Tetragonal WRu2Ni from first principles

WRu2Ni was built from TaRu2Ni (P4/mmm) by replacing Ta by W.

How was it computed?
Our DFT code relaxed the cell in r2SCAN, with our DFT code's soft PAW datasets, plane waves to 500 eV, Gaussian smearing of 0.1 eV. A copy was also relaxed with PBEsol (our DFT code).

Computing times, on virtual CPUs of a shared AMD EPYC server
Method | k-points | One run
r2SCAN (our DFT code) | 11×11×11 | 37 s on 1 CPU
PBEsol (our DFT code) | 11×11×11 | 22 s on 1 CPU
r2SCAN-L (VASP) | 11×11×11 | not given
SCAN (VASP) | 11×11×11 | not given
HSE06 (our DFT code) | 9×9×9 | 35 s on 4 CPUs
RPA@r2SCAN (VASP) | n/a | not given
One run is the wall time to compute the 4-atom cell from scratch, at fixed geometry with those k-points, plus any analysis of its bands, orbitals and charges, which differs between methods. The RPA's time for a cell covers about twenty starts of its program, on the primitive cell and several k-meshes, which count as one run.

The properties listed below are for a state with no moment on Ni. The plasma energy is the unscreened one, from the bands' slopes on the Fermi surface, which was sampled on a fine grid of its own, and not on the k-mesh. It is not the plasmon's energy, which is shifted by transitions between bands. Among metals that have been measured, Drude fits to optical data mostly come within 10% of such values for simple and noble metals. They are up to about 40% lower for transition metals and their compounds, and lower still for strongly correlated ones. The mean over directions is a root mean square. Spin-orbit coupling can matter with W: in tests on metals with 5d elements, it lowered the plasma energy by 5% typically and 17% at most. The resistivity is only the part that phonons cause in a perfect, ordered crystal, by the Boltzmann equation with harmonic phonons and no thermal expansion. In tests, half of 74 compounds measured 1.1 to 2 times r2SCAN's value, or 1.2 to 2.1 times PBEsol's, in part from their defects. A quarter measured more, carbides often several times as much, and a few about a third less than was computed. Spin-orbit coupling is left out, and can matter with W: in tests with Ta, W, Re, Ir and Pt, leaving it out put the resistivity 4 to 36% low. The mean over directions is the inverse of the mean conductivity, and is near a polycrystal's value.

What does the calculation predict?
Formation energy (eV/atom): r2SCAN gives −0.030, PBEsol gives −0.048
Volume per atom (Å³): r2SCAN gives 13.30, PBEsol gives 13.14
Resistivity from phonons at 300 K (mean over directions), in μΩ cm: r2SCAN gives 10.9, PBEsol gives 11.5
Drude plasma energy (mean over directions), in eV: r2SCAN gives 5.61, PBEsol gives 5.56

It has no band gap in r2SCAN, and the states at the Fermi level are mainly Ru d. It has none in HSE06 either.

What is known of its stability?
At 0 K, r2SCAN finds no imaginary vibration in a supercell of 256 atoms. The RPA's numerical error is about 5 meV per atom in a crystal with a clear gap and 15 in one without, or at times three times that, so it doesn't resolve smaller differences. Its formation energies count from magnetic elements whose own energies can be 0.1 to 0.2 eV per atom off. In RPA@r2SCAN (VASP), at the r2SCAN geometry, this crystal's formation energy from the elements is 0.000 eV/atom.

Where are the atoms?
data_WRu2Ni
_symmetry_space_group_name_H-M 'P4/mmm'
_symmetry_Int_Tables_number 123
_cell_length_a 3.819
_cell_length_b 3.819
_cell_length_c 3.647
_cell_angle_alpha 90
_cell_angle_beta 90
_cell_angle_gamma 90
loop_
_atom_site_label
_atom_site_fract_x
_atom_site_fract_y
_atom_site_fract_z
Ni1 0.5 0.5 0
Ru1 0 0.5 0.5
W1 0 0 0